Relaxed structures: BaI2

The crystal structure of BaI2 was changed from P-62m to Pnma or octahedral (1T). The composition was held, and the atoms and the lattice relaxed within each structure's symmetry.

BaI2 (P-62m), relaxed in r2SCAN+D3(BJ) (VASP):
{"group": "P-62m", "cell": {"a": 9.167, "c": 5.162}, "sites": [["Ba", "1b", 0, 0, 0.5], ["Ba", "2c", "1/3", "2/3", 0], ["I", "3f", 0, 0.257, 0], ["I", "3g", 0, 0.5928, 0.5]]}

BaI2 (Pnma), relaxed in r2SCAN+D3(BJ) (VASP):
{"group": "Pnma", "cell": {"a": 8.907, "b": 5.293, "c": 10.709}, "sites": [["Ba", "4c", 0.2486, 0.25, 0.8801], ["I", "4c", 0.0261, 0.25, 0.1676], ["I", "4c", 0.1436, 0.25, 0.5698]]}

BaI2 (P-3m1), relaxed in r2SCAN+D3(BJ) (VASP):
{"group": "P-3m1", "cell": {"a": 5.124, "c": 6.84}, "sites": [["Ba", "1a", 0, 0, 0], ["I", "2d", "1/3", "2/3", 0.2609]]}
